Tetragonal ErCo2Zn2 from first principles

The starting structure is that of LaPd2Al2 (P4/nmm), with La replaced by Er, Pd replaced by Co, and Al replaced by Zn.

VASP relaxed the atoms and the lattice in PBE, with PBE PAW potentials (Co, Zn, Er_3), a 520 eV cutoff, Gaussian smearing of 0.1 eV and 7×7×3 k-points along the computed cell's own vectors. The spins are collinear and spin–orbit coupling is left out, so no moment has an orbital part. An atom's moment is the part within a sphere round it, so the atoms' moments needn't add up to the cell's. In a test, such moments on V to Ni lay typically 0.2 to 0.4 μB from measured ordered moments. In a test, a search of spin orders like the one below ended with antiparallel spins for three in four known antiferromagnets, and with parallel ones for seven in eight ferromagnets.

Computing times, on virtual CPUs of a shared server
Method | k-points | Work | Runs | Total CPU time
PBE (VASP) | 7×7×3 | 1 cell of 10 atoms, relaxed | 7 | 2.1 h
A total includes any relaxation, mostly from another method's geometry, and further runs for band edges, spin states, other properties or references, whose cells and meshes can differ.

A machine-learned potential finds that the relaxed structure, once disturbed, distorts and gains about 6 meV per atom or more. The atoms moved far, or the cell changed much in shape, as it relaxed. So its bonds may not be those of the starting structure. The 4f electrons of Er are frozen in the core, as in Er³⁺, so no computed moment includes theirs. By Hund's rules the free ion has 9 μB, from spin and orbit together, and a crystal's field can lower that. The PBE formation energy is against the pure elements, each relaxed by the same method, and has no fitted corrections. In a test on known compounds, such values lay typically 0.05 eV per atom from measured enthalpies, and over 0.18 in one case of ten. It doesn't show whether the crystal is stable against other compounds.

Net spin moment of the 10-atom cell, without the 4f electrons of Er: PBE gives 2.57 μB
Formation energy: PBE gives −0.113 eV/atom
Volume: PBE gives 15.80 Å³ per atom

In PBE the state given has parallel spins, and no gap or one of under 0.1 eV. Its spins started with sizes of 2.5 μB on Co. The crystal was first relaxed from a start with parallel spins, and two other patterns of signs were then tried at that geometry. The first state is the one given. The nearest other had antiparallel spins that cancel, and lay 2 meV per atom of Co above it. So small a difference leaves the true order open. The relaxation kept the symmetry of the atoms and their starting spins. Any distortions of under 0.02 Å were then averaged out.

The crystal is tetragonal, P4/nmm (No. 129, origin choice 1), with a = 3.739 Å, c = 11.298 Å. These and the sites are of the conventional cell, and the computed one has 10 atoms.

Element | Site | Position | Spin moment in PBE, without the 4f electrons of Er (μB)
Co | 2a | 0, 0, 0 | 1.46
Co | 2c | 1/2, 0, 0.3559 | −0.02
Zn | 2b | 0, 0, 1/2 | 0.00
Zn | 2c | 1/2, 0, 0.1424 | −0.04
Er | 2c | 0, 1/2, 0.2638 | −0.06